Crystal record: MnPtNi2 (P4/mmm)

This crystal was modelled from FePtNi2 (P4/mmm) by replacing Fe by Mn.

VASP relaxed the cell in PBEsol, with PBE PAW potentials (Mn_pv, Ni, Pt), a 500 eV cutoff, Gaussian smearing of 0.1 eV. That geometry also served for v2-sregTM (VASP). A copy was also relaxed with the machine-learned potential PET-OMat-S.

Computing times, on virtual CPUs of a shared Intel Xeon server
Method | k-points | One run
PBEsol (VASP) | 11×11×11 | not given
v2-sregTM (VASP) | 11×11×11 | not given
PET-OMat-S | n/a | under 1 s on 1 CPU
PBEsol+DMFT (w2dynamics) | 18×18×18 | 12 min on 8 CPUs
One run is the wall time to compute the 4-atom cell from scratch, at fixed geometry with those k-points, plus any analysis of its bands, orbitals and charges, which differs between methods. DMFT's k-points and times are for primitive cells, which can have fewer atoms, and one run covers its bands and all the iterations of its loop.

The formation energy's elemental references include antiferromagnetic fcc Mn. The anisotropy is the energy with the spins across an axis, as a mean over such directions, less that with them along it. Here that axis is the crystal's main axis of symmetry. It is the spin-orbit part alone, with no dipolar or shape energy, for a perfectly ordered crystal at 0 K, from the magnetic force theorem on a finer k-mesh than the one listed (in the first method, 18×18×18). In tests on 17 metals, PBEsol gave the measured sign for 16, but came within a factor of two for only 10. v2-sregTM is a simplified and regularised form of Tao and Mo's meta-GGA. Bulk MnPtNi2 was computed with parallel spins. At its relaxed geometry under PBEsol, the lower of two antiparallel starts ends about 40 meV per magnetic atom higher, and no other order was tried.

Formation energy (eV/atom): PBEsol gives −0.206, PET-OMat-S gives −0.249
Spin moment per atom (μB): PBEsol gives 1.13, v2-sregTM gives 1.25
Volume per atom (Å³): PBEsol gives 12.09, PET-OMat-S gives 12.60
Magnetocrystalline anisotropy (positive for an easy axis), in meV/atom: PBEsol gives 0.604

It has no band gap in PBEsol, and the states at the Fermi level are mainly Ni d and Mn d. Dynamical mean-field theory (PBEsol+DMFT in w2dynamics; U = 6 eV and J = 0.76 eV on Mn d; U = 8.5 eV and J = 0.93 eV on Ni d) describes the paramagnet at 600 K. Such results depend on U and J. The paramagnet is a metal whose carriers scatter off the localised d electrons of Mn, so no mass enhancement is given. It has unscreened d moments of up to 3.6 μB.

At 0 K, PBEsol finds no imaginary vibration at the zone centre.

The crystal is tetragonal (P4/mmm). Its primitive cell in extended XYZ format, in Å:
4
Lattice="3.6444 0 0 0 3.6444 0 0 0 3.641" pbc="T T T"
Mn 0 0 0
Ni 0 1.822 1.821
Ni 1.822 0 1.821
Pt 1.822 1.822 0